CaSeO4 (F-43m)

CaSeO4 was built from BaSO4 (F-43m) by replacing S by Se, then replacing Ba by Ca.

The geometry is from PBEsol (Quantum ESPRESSO, 40 Ry cutoff) under symmetry constraints. Single-point runs followed with the hybrid HSE06@PBE (GPAW) and revTPSS (VASP). Values from the machine-learned potential SevenNet-l3i5 follow a separate relaxation.

A machine-learned potential finds that this structure, once disturbed, distorts and gains at least 414 meV per atom.

Property | Method and value
Band gap (eV) | PBEsol gives 2.69, HSE06@PBE gives 4.39, revTPSS gives 3.09
Formation energy (eV/atom) | PBEsol gives −1.265, SevenNet-l3i5 gives −1.176
Volume per atom (Å³) | PBEsol gives 16.76, SevenNet-l3i5 gives 17.15
Harmonic-mean electron mass (m_e) | PBEsol gives 0.419, revTPSS gives 0.422
Highest TO phonon at Γ (cm⁻¹) | PBEsol gives 890, SevenNet-l3i5 gives 865

In PBEsol the gap is nearly direct; the valence edge is mainly O p.

A sample of this composition has been made, with a cell that fits I41/a (Pristacz et al., 2014).

At 0 K, PBEsol finds it unstable, with imaginary vibration at the zone centre (down to 249i cm⁻¹).

data_CaSeO4
_symmetry_space_group_name_H-M 'F-43m'
_symmetry_Int_Tables_number 216
_cell_length_a 7.381
_cell_length_b 7.381
_cell_length_c 7.381
_cell_angle_alpha 90
_cell_angle_beta 90
_cell_angle_gamma 90
loop_
_atom_site_label
_atom_site_fract_x
_atom_site_fract_y
_atom_site_fract_z
O1 0.1289 0.1289 0.1289
Se1 0 0 0
Ca1 0 0 0.5

Computing times, on virtual CPUs of a shared server
Method | k-points | One run
PBEsol (Quantum ESPRESSO) | 6×6×6 | 60 s on 1 CPU
revTPSS (VASP) | 6×6×6 | not given
HSE06@PBE (GPAW) | 3×3×3 | not given
SevenNet-l3i5 | n/a | under 1 s on 1 CPU
One run is the wall time to compute the 6-atom cell from scratch, at fixed geometry with those k-points, plus any analysis of its bands, orbitals and charges, which differs between methods.